Relaxed structures: GaAl4N5

Hydrostatic pressure was applied to GaAl4N5. The atoms and the lattice relaxed at each pressure.

GaAl4N5 (R3m), at 2 GPa, relaxed in r2SCAN (VASP):
{"group": "R3m", "cell": {"a": 3.098, "c": 37.953}, "sites": [["Al", "3a", 0, 0, 0.1997], ["Al", "3a", 0, 0, 0.4009], ["Al", "3a", 0, 0, 0.599], ["Al", "3a", 0, 0, 0.8003], ["Ga", "3a", 0, 0, 0.0001], ["N", "3a", 0, 0, 0.0516], ["N", "3a", 0, 0, 0.2494], ["N", "3a", 0, 0, 0.4506], ["N", "3a", 0, 0, 0.6484], ["N", "3a", 0, 0, 0.85]]}

GaAl4N5 (R3m), at 2 GPa, relaxed in PBEsol (VASP):
{"group": "R3m", "cell": {"a": 3.102, "c": 37.993}, "sites": [["Al", "3a", 0, 0, 0.1998], ["Al", "3a", 0, 0, 0.4009], ["Al", "3a", 0, 0, 0.5993], ["Al", "3a", 0, 0, 0.8002], ["Ga", "3a", 0, 0, 0.9999], ["N", "3a", 0, 0, 0.15], ["N", "3a", 0, 0, 0.3514], ["N", "3a", 0, 0, 0.5495], ["N", "3a", 0, 0, 0.7505], ["N", "3a", 0, 0, 0.9486]]}

GaAl4N5 (R3m), at 4 GPa, relaxed in r2SCAN (VASP):
{"group": "R3m", "cell": {"a": 3.088, "c": 37.84}, "sites": [["Al", "3a", 0, 0, 0.1997], ["Al", "3a", 0, 0, 0.4009], ["Al", "3a", 0, 0, 0.599], ["Al", "3a", 0, 0, 0.8003], ["Ga", "3a", 0, 0, 0.0002], ["N", "3a", 0, 0, 0.0516], ["N", "3a", 0, 0, 0.2494], ["N", "3a", 0, 0, 0.4506], ["N", "3a", 0, 0, 0.6484], ["N", "3a", 0, 0, 0.85]]}

GaAl4N5 (R3m), at 4 GPa, relaxed in PBEsol (VASP):
{"group": "R3m", "cell": {"a": 3.093, "c": 37.873}, "sites": [["Al", "3a", 0, 0, 0.1998], ["Al", "3a", 0, 0, 0.4007], ["Al", "3a", 0, 0, 0.5991], ["Al", "3a", 0, 0, 0.8002], ["Ga", "3a", 0, 0, 0.0001], ["N", "3a", 0, 0, 0.0514], ["N", "3a", 0, 0, 0.2495], ["N", "3a", 0, 0, 0.4505], ["N", "3a", 0, 0, 0.6486], ["N", "3a", 0, 0, 0.85]]}

GaAl4N5 (R3m), at 8 GPa, relaxed in r2SCAN (VASP):
{"group": "R3m", "cell": {"a": 3.071, "c": 37.624}, "sites": [["Al", "3a", 0, 0, 0.1997], ["Al", "3a", 0, 0, 0.401], ["Al", "3a", 0, 0, 0.5991], ["Al", "3a", 0, 0, 0.8003], ["Ga", "3a", 0, 0, 0.9998], ["N", "3a", 0, 0, 0.15], ["N", "3a", 0, 0, 0.3516], ["N", "3a", 0, 0, 0.5494], ["N", "3a", 0, 0, 0.7506], ["N", "3a", 0, 0, 0.9484]]}

GaAl4N5 (R3m), at 8 GPa, relaxed in PBEsol (VASP):
{"group": "R3m", "cell": {"a": 3.074, "c": 37.647}, "sites": [["Al", "3a", 0, 0, 0.1998], ["Al", "3a", 0, 0, 0.4009], ["Al", "3a", 0, 0, 0.5993], ["Al", "3a", 0, 0, 0.8003], ["Ga", "3a", 0, 0, 0.9999], ["N", "3a", 0, 0, 0.15], ["N", "3a", 0, 0, 0.3514], ["N", "3a", 0, 0, 0.5495], ["N", "3a", 0, 0, 0.7505], ["N", "3a", 0, 0, 0.9486]]}
